Relaxed structures: Mn4N

In Mn4N, a fraction x of the N atoms was replaced by C. Every composition used one cell of 10 atoms with 2 of these sites, and the atoms and the lattice relaxed.

Mn4N (Pm-3m), spin-polarized, relaxed in r2SCAN (VASP):
{"group": "Pm-3m", "cell": {"a": 3.99}, "sites": [["Mn", "1a", 0, 0, 0], ["Mn", "3c", 0, 0.5, 0.5], ["N", "1b", 0.5, 0.5, 0.5]]}

Mn4N (Pm-3m), spin-polarized, relaxed in BEEF-vdW (VASP):
{"group": "Pm-3m", "cell": {"a": 3.879}, "sites": [["Mn", "1a", 0, 0, 0], ["Mn", "3c", 0, 0.5, 0.5], ["N", "1b", 0.5, 0.5, 0.5]]}

Mn8CN (Fm-3m), spin-polarized, relaxed in r2SCAN (VASP):
{"group": "Fm-3m", "cell": {"a": 8.017}, "sites": [["C", "4b", 0, 0, 0.5], ["Mn", "8c", 0.25, 0.25, 0.25], ["Mn", "24e", 0, 0, 0.2472], ["N", "4a", 0, 0, 0]]}

Mn8CN (Fm-3m), spin-polarized, relaxed in PBEsol (VASP) (doubtful):
{"group": "Fm-3m", "cell": {"a": 7.411}, "sites": [["C", "4b", 0, 0, 0.5], ["Mn", "8c", 0.25, 0.25, 0.25], ["Mn", "24e", 0, 0, 0.2487], ["N", "4a", 0, 0, 0]]}

Mn8CN (Fm-3m), spin-polarized, relaxed in BEEF-vdW (VASP) (doubtful):
{"group": "Fm-3m", "cell": {"a": 7.757}, "sites": [["C", "4b", 0, 0, 0.5], ["Mn", "8c", 0.25, 0.25, 0.25], ["Mn", "24e", 0, 0, 0.2491], ["N", "4a", 0, 0, 0]]}

Mn4C (Pm-3m), spin-polarized, relaxed in r2SCAN (VASP):
{"group": "Pm-3m", "cell": {"a": 3.942}, "sites": [["C", "1b", 0.5, 0.5, 0.5], ["Mn", "1a", 0, 0, 0], ["Mn", "3c", 0, 0.5, 0.5]]}

Mn4C (Pm-3m), spin-polarized, relaxed in BEEF-vdW (VASP):
{"group": "Pm-3m", "cell": {"a": 3.869}, "sites": [["C", "1b", 0.5, 0.5, 0.5], ["Mn", "1a", 0, 0, 0], ["Mn", "3c", 0, 0.5, 0.5]]}
